Relaxed structures: PuCo2Si2

A uniaxial stress strained PuCo2Si2 along [100]. Positive strain is tensile. Indices refer to the conventional cell of the ordered crystal (Fmmm). The atoms and the rest of the lattice relaxed, so that the only stress is the imposed one.

PuCo2Si2 (Fmmm), +0.75% uniaxial strain along [100], spin-polarized, relaxed in PBEsol:
{"group": "Fmmm", "cell": {"a": 5.396, "b": 5.428, "c": 9.715}, "sites": [["Co", "8f", 0.25, 0.25, 0.25], ["Pu", "4a", 0, 0, 0], ["Si", "8i", 0, 0, 0.3729]]}

PuCo2Si2 (Fmmm), +1.5% uniaxial strain along [100], spin-polarized, relaxed in PBEsol:
{"group": "Fmmm", "cell": {"a": 5.396, "b": 5.468, "c": 9.686}, "sites": [["Co", "8f", 0.25, 0.25, 0.25], ["Pu", "4a", 0, 0, 0], ["Si", "8i", 0, 0, 0.3727]]}

PuCo2Si2 (Fmmm), +2.25% uniaxial strain along [100], spin-polarized, relaxed in PBEsol:
{"group": "Fmmm", "cell": {"a": 5.395, "b": 5.508, "c": 9.658}, "sites": [["Co", "8f", 0.25, 0.25, 0.25], ["Pu", "4a", 0, 0, 0], ["Si", "8i", 0, 0, 0.3725]]}

PuCo2Si2 (Fmmm), +2.25% uniaxial strain along [100], other dimensions held, spin-polarized, relaxed in PBEsol:
{"group": "Fmmm", "cell": {"a": 5.398, "b": 5.508, "c": 9.744}, "sites": [["Co", "8f", 0.25, 0.25, 0.25], ["Pu", "4a", 0, 0, 0], ["Si", "8i", 0, 0, 0.3722]]}
